Relaxed structures: LaTaO4

In LaTaO4, every Ta atom was replaced by V or Nb. Each began in the structure of LaTaO4, and the atoms and the lattice relaxed within its symmetry.

LaTaO4 (I41/a), relaxed in LDA (Quantum ESPRESSO):
{"group": "I4_1/a", "origin": 2, "cell": {"a": 5.335, "c": 11.286}, "sites": [["La", "4b", 0, 0.25, 0.625], ["O", "16f", 0.172, 0.0111, 0.2149], ["Ta", "4a", 0, 0.25, 0.125]]}

LaNbO4 (I41/a), relaxed in LDA (Quantum ESPRESSO):
{"group": "I4_1/a", "origin": 2, "cell": {"a": 5.329, "c": 11.316}, "sites": [["La", "4b", 0, 0.25, 0.625], ["Nb", "4a", 0, 0.25, 0.125], ["O", "16f", 0.1693, 0.0097, 0.2139]]}

LaVO4 (I41/a), held on the lattice of LaTaO4, relaxed in r2SCAN (our DFT code):
{"group": "I4_1/a", "origin": 2, "cell": {"a": 5.408, "c": 11.607}, "sites": [["La", "4b", 0, 0.25, 0.625], ["O", "16f", 0.121, 0.0067, 0.2038], ["V", "4a", 0, 0.25, 0.125]]}

LaVO4 (I41/a), held on the lattice of LaTaO4, relaxed in PBEsol (our DFT code):
{"group": "I4_1/a", "origin": 2, "cell": {"a": 5.375, "c": 11.472}, "sites": [["La", "4b", 0, 0.25, 0.625], ["O", "16f", 0.1234, 0.0058, 0.2045], ["V", "4a", 0, 0.25, 0.125]]}
